Sr4Mn2V2O9 (Fmmm)

The starting structure is that of Ba4Sc2Cu2O9 (Fmmm), with Sc replaced by V, Cu replaced by Mn, and Ba replaced by Sr.

Method
VASP relaxed the atoms and the lattice in PBE+U, with PBE PAW potentials (O, V_pv, Mn_pv, Sr_sv), a 520 eV cutoff, Gaussian smearing of 0.05 eV, U = 3.25 eV on V d, U = 3.9 eV on Mn d and 4×4×4 k-points along the computed cell's own vectors. r2SCAN was run once at that geometry, with no U, from the same starting spins. The spins are collinear and spin–orbit coupling is left out, so no moment has an orbital part. An atom's moment is the part within a sphere round it, so the atoms' moments needn't add up to the cell's. In a test, such moments on V to Ni lay typically 0.2 to 0.4 μB from measured ordered moments. In a test, a search of spin orders like the one below ended with antiparallel spins for three in four known antiferromagnets, and with parallel ones for seven in eight ferromagnets.

Computing times, on virtual CPUs of a shared Intel Xeon server
Method | k-points | Work | Runs | Total CPU time
PBE+U (VASP) | 4×4×4 | 1 cell of 17 atoms, relaxed | 9 | 8.4 h
r2SCAN (VASP) | 4×4×4 | 1 cell of 17 atoms, fixed geometry | 1 | 68 min
A total includes any relaxation, mostly from another method's geometry, and further runs for band edges, spin states, other properties or references, whose cells and meshes can differ.

A machine-learned potential finds that the relaxed structure, once disturbed, distorts and gains about 15 meV per atom or more. In a metal, r2SCAN tends to overstate moments. The PBE+U formation energy is against the pure elements, each relaxed by the same method but with no U on V or Mn. It includes the fitted corrections of Wang et al. (2021) that the Materials Project uses: −0.687 eV for each O, −1.700 eV for each V and −1.668 eV for each Mn. In a test on known compounds, such values lay typically 0.05 eV per atom from measured enthalpies, and over 0.18 in one case of ten. It doesn't show whether the crystal is stable against other compounds.

Structure
The crystal is orthorhombic (Fmmm). Its 17-atom cell in JSON:
{"lattice_angstrom": [[0.0, 4.066, 8.0423], [3.8308, 0.0, 8.0423], [3.8308, 4.066, 0.0]], "species": ["O", "O", "O", "O", "O", "O", "O", "O", "O", "V", "V", "Mn", "Mn", "Sr", "Sr", "Sr", "Sr"], "fractional": [[0.9045, 0.3325, 0.6675], [0.3325, 0.9045, 0.0955], [0.6675, 0.0955, 0.9045], [0.0955, 0.6675, 0.3325], [0.738, 0.738, 0.262], [0.262, 0.262, 0.738], [0.25, 0.25, 0.25], [0.75, 0.75, 0.75], [0.5, 0.5, 0.5], [0.5, 0.0, 0.0], [0.0, 0.5, 0.5], [0.7467, 0.2533, 0.7467], [0.2533, 0.7467, 0.2533], [0.885, 0.3884, 0.115], [0.3884, 0.885, 0.6116], [0.6116, 0.115, 0.3884], [0.115, 0.6116, 0.885]]}

Spin moments in μB, in the same order of atoms:
PBE+U: 0.02 0.02 0.02 0.02 0.00 0.00 0.07 0.07 0.12 −1.64 −1.64 4.30 4.30 0.00 0.00 0.00 0.00
r2SCAN: 0.03 0.03 0.03 0.03 0.00 0.00 0.08 0.08 0.12 −1.54 −1.54 3.97 3.97 0.00 0.00 0.00 0.00

Results
Net spin moment of the 17-atom cell: PBE+U gives 6.00 μB, r2SCAN gives 5.54 μB
Formation energy: PBE+U gives −2.609 eV/atom
Volume: PBE+U gives 14.74 Å³ per atom

In PBE+U the state given has antiparallel spins that don't cancel, and no gap or one of under 0.1 eV. Its spins started with sizes of 3 μB on V and 5 μB on Mn. The crystal was first relaxed from a start with parallel spins, and two other patterns of signs were then tried at that geometry. The lower lay 21 meV per atom of Mn or V below the first state, so it was relaxed in its turn and is the one given. The first had parallel spins, with a net moment of 13.12 μB for this cell. An order that wasn't tried may lie lower. The relaxation kept the symmetry of the atoms and their starting spins. Any distortions of under 0.02 Å were then averaged out.